LuAgMnO4 (Pbcm)

The starting structure is that of NaGdTiO4 (Pbcm), with Ti replaced by Mn, Gd replaced by Lu, and Na replaced by Ag.

VASP relaxed the atoms and the lattice in PBE+U, with PBE PAW potentials (O, Mn_pv, Ag, Lu_3), a 520 eV cutoff, Gaussian smearing of 0.05 eV, U = 3.9 eV on Mn d and 2×4×4 k-points along the computed cell's own vectors. r2SCAN was run once at that geometry, with no U, from the same starting spins. The spins are collinear and spin–orbit coupling is left out, so no moment has an orbital part. An atom's moment is the part within a sphere round it, so the atoms' moments needn't add up to the cell's. In a test, such moments on V to Ni lay typically 0.2 to 0.4 μB from measured ordered moments. In a test, a search of spin orders like the one below ended with antiparallel spins for three in four known antiferromagnets, and with parallel ones for seven in eight ferromagnets.

Computing times, on virtual CPUs of a shared Intel Xeon server
Method | k-points | Work | Runs | Total CPU time
PBE+U (VASP) | 2×4×4 | 1 cell of 28 atoms, relaxed | 6 | 5.8 h
r2SCAN (VASP) | 2×4×4 | 1 cell of 28 atoms, fixed geometry | 1 | 2.1 h
A total includes any relaxation, mostly from another method's geometry, and further runs for band edges, spin states, other properties or references, whose cells and meshes can differ.

A machine-learned potential finds that the relaxed structure, once disturbed, distorts and gains about 24 meV per atom or more. The atoms moved far, or the cell changed much in shape, as it relaxed. So its bonds may not be those of the starting structure. With the Lu_3 pseudopotential, Lu's bonds to O and F come out up to about 1% shorter than in all-electron runs with the same functional, and volumes up to 4% smaller. In a metal, r2SCAN tends to overstate moments. The PBE+U formation energy is against the pure elements, each relaxed by the same method but with no U on Mn. It includes the fitted corrections of Wang et al. (2021) that the Materials Project uses: −0.687 eV for each O and −1.668 eV for each Mn. In a test on known compounds, such values lay typically 0.05 eV per atom from measured enthalpies, and over 0.18 in one case of ten. It doesn't show whether the crystal is stable against other compounds.

Net spin moment of the 28-atom cell: PBE+U gives 12.00 μB, r2SCAN gives 12.00 μB
Formation energy: PBE+U gives −2.236 eV/atom
Volume: PBE+U gives 13.01 Å³ per atom

In PBE+U the state given has parallel spins, and no gap or one of under 0.1 eV. Its spins started with sizes of 5 μB on Mn. The crystal was first relaxed from a start with parallel spins, and two other patterns of signs were then tried at that geometry. The first state is the one given. The nearest other had antiparallel spins that cancel, and lay 22 meV per atom of Mn above it. An order that wasn't tried may lie lower. The relaxation kept the symmetry of the atoms and their starting spins. Any distortions of under 0.02 Å were then averaged out.

The crystal is orthorhombic, Pbcm (No. 57), with a = 12.119 Å, b = 5.558 Å, c = 5.410 Å. These and the sites are of the conventional cell, and the computed one has 28 atoms.

Element | Site | Position | Spin moment in PBE+U (μB) | Spin moment in r2SCAN (μB)
O | 4c | 0.1828, 1/4, 0 | −0.09 | −0.03
O | 4c | 0.2237, 3/4, 0 | −0.06 | 0.01
O | 4d | 0.0621, 0.9267, 1/4 | −0.06 | −0.03
O | 4d | 0.3752, 0.0711, 1/4 | −0.09 | 0.01
Mn | 4d | 0.2260, 0.0075, 1/4 | 3.36 | 3.02
Ag | 4d | 0.4932, 0.3387, 1/4 | −0.10 | −0.06
Lu | 4d | 0.1076, 0.5338, 1/4 | 0.01 | 0.01